Relaxed structures: LaCo3B4O12

Biaxial strain was applied to LaCo3B4O12 in the (0001) plane. Positive strain is tensile. The atoms and the rest of the lattice relaxed, so that the only stress is the imposed one.

LaCo3B4O12 (R32), relaxed in PBEsol (GPAW):
{"group": "R32", "cell": {"a": 9.343, "c": 7.323}, "sites": [["B", "3b", 0, 0, 0.5], ["B", "9e", 0, 0.5651, 0.5], ["Co", "9d", 0, 0.4384, 0], ["La", "3a", 0, 0, 0], ["O", "9e", 0, 0.1492, 0.5], ["O", "9e", 0, 0.4147, 0.5], ["O", "18f", 0.0372, 0.8156, 0.1935]]}

LaCo3B4O12 (R32), relaxed in LDA+U (VASP):
{"group": "R32", "cell": {"a": 9.266, "c": 7.186}, "sites": [["B", "3b", 0, 0, 0.5], ["B", "9e", 0, 0.5653, 0.5], ["Co", "9d", 0, 0.438, 0], ["La", "3a", 0, 0, 0], ["O", "9e", 0, 0.1497, 0.5], ["O", "9e", 0, 0.4146, 0.5], ["O", "18f", 0.0382, 0.8156, 0.1943]]}

LaCo3B4O12 (R32), +1% biaxial strain in the (0001) plane, relaxed in PBEsol (GPAW):
{"group": "R32", "cell": {"a": 9.437, "c": 7.238}, "sites": [["B", "3b", 0, 0, 0.5], ["B", "9e", 0, 0.5643, 0.5], ["Co", "9d", 0, 0.4395, 0], ["La", "3a", 0, 0, 0], ["O", "9e", 0, 0.1483, 0.5], ["O", "9e", 0, 0.4147, 0.5], ["O", "18f", 0.0359, 0.8143, 0.1931]]}

LaCo3B4O12 (R32), +2% biaxial strain in the (0001) plane, relaxed in PBEsol (GPAW):
{"group": "R32", "cell": {"a": 9.53, "c": 7.158}, "sites": [["B", "3b", 0, 0, 0.5], ["B", "9e", 0, 0.5635, 0.5], ["Co", "9d", 0, 0.4405, 0], ["La", "3a", 0, 0, 0], ["O", "9e", 0, 0.1474, 0.5], ["O", "9e", 0, 0.4147, 0.5], ["O", "18f", 0.0345, 0.8131, 0.1928]]}

LaCo3B4O12 (R32), +3% biaxial strain in the (0001) plane, relaxed in PBEsol (GPAW):
{"group": "R32", "cell": {"a": 9.623, "c": 7.08}, "sites": [["B", "3b", 0, 0, 0.5], ["B", "9e", 0, 0.5628, 0.5], ["Co", "9d", 0, 0.4415, 0], ["La", "3a", 0, 0, 0], ["O", "9e", 0, 0.1465, 0.5], ["O", "9e", 0, 0.4149, 0.5], ["O", "18f", 0.0332, 0.812, 0.1926]]}

LaCo3B4O12 (R32), +3% biaxial strain in the (0001) plane, relaxed in LDA+U (VASP):
{"group": "R32", "cell": {"a": 9.544, "c": 6.948}, "sites": [["B", "3b", 0, 0, 0.5], ["B", "9e", 0, 0.5631, 0.5], ["Co", "9d", 0, 0.4411, 0], ["La", "3a", 0, 0, 0], ["O", "9e", 0, 0.147, 0.5], ["O", "9e", 0, 0.4148, 0.5], ["O", "18f", 0.0345, 0.8121, 0.1932]]}

LaCo3B4O12 (R32), +3% biaxial strain in the (0001) plane, other dimensions held, relaxed in PBEsol (GPAW):
{"group": "R32", "cell": {"a": 9.623, "c": 7.323}, "sites": [["B", "3b", 0, 0, 0.5], ["B", "9e", 0, 0.5627, 0.5], ["Co", "9d", 0, 0.4415, 0], ["La", "3a", 0, 0, 0], ["O", "9e", 0, 0.1469, 0.5], ["O", "9e", 0, 0.4143, 0.5], ["O", "18f", 0.033, 0.8125, 0.193]]}
